Computed properties of CdHg2Te3 (Cmc21)

This crystal was derived from CdTe (P63mc) by replacing 66.7% of the Cd by Hg in an ordered pattern.

r2SCAN: meta-GGA DFT (VASP), gave the structure
HSE06: hybrid DFT (VASP), relaxed for itself
PBEsol: plane-wave DFT (VASP), relaxed for itself
PET-OMAD-S: machine-learned potential, relaxed for itself

Computing times, on virtual CPUs of a shared AMD EPYC server
Method | k-points | One run
r2SCAN (VASP) | 4×4×4 | 2.9 min on 6 CPUs
PBEsol (VASP) | 4×4×4 | 3.3 min on 2 CPUs
mBJ (VASP) | 4×4×4 | 5.9 min on 2 CPUs
HSEsol (VASP) | 2×2×2 | 3.2 min on 16 CPUs
HSE06 (VASP) | 2×2×2 | 3.2 min on 16 CPUs
PET-OMAD-S | n/a | under 1 s on 1 CPU
One run is the wall time to compute the 12-atom cell from scratch, at fixed geometry with those k-points, plus any analysis of its bands, orbitals and charges, which differs between methods. Semilocal runs correct the energies, forces and stresses of HSEsol (VASP) and HSE06 (VASP) for a coarse k-mesh, and a single run's time leaves them out.

Spin-orbit coupling is left out of the properties listed below, though the crystal holds Hg and Te. The HSE06 k-mesh is coarse, which can put its gap about 0.1 eV off.

{"space_group": "Cmc21 (No. 36)", "abc_angstrom": [13.914, 8.034, 7.621], "angles": [90, 90, 90], "sites": [["Hg", "8b", 0.1669, 0.333, 0.4999], ["Cd", "4a", 0, 0.1664, 0.9999], ["Te", "8b", 0.1663, 0.3333, 0.1255], ["Te", "4a", 0, 0.1661, 0.6264]]}

Cd has 4 Te at 2.84 to 2.85 Å; Hg has 4 Te at 2.84 to 2.85 Å.

Property | r2SCAN | HSE06 | PBEsol | PET-OMAD-S
Band gap (eV) | 0.08 | 0.48 | 0.00 | n/a
Formation energy (eV/atom) | −0.308 | −0.373 | −0.213 | −0.212
Volume per atom (Å³) | 35.50 | 35.40 | 34.51 | 34.49
Bulk modulus (GPa) | 40 | n/a | 41 | 39
Harmonic-mean electron mass (m_e) | n/a | 0.036 | n/a | n/a
Harmonic-mean hole mass (m_e) | n/a | 0.11 | n/a | n/a
Shear modulus (GPa) | 13 | n/a | 14 | 11
Debye temperature from elasticity (K) | 141 | n/a | 141 | 129

The r2SCAN gap is so narrow that the bands may be crossed or inverted.

At 0 K, PBEsol finds no imaginary vibration at the zone centre. Its r2SCAN energy of mixing from CdTe and HgTe in the P63mc structure is +4 meV/atom.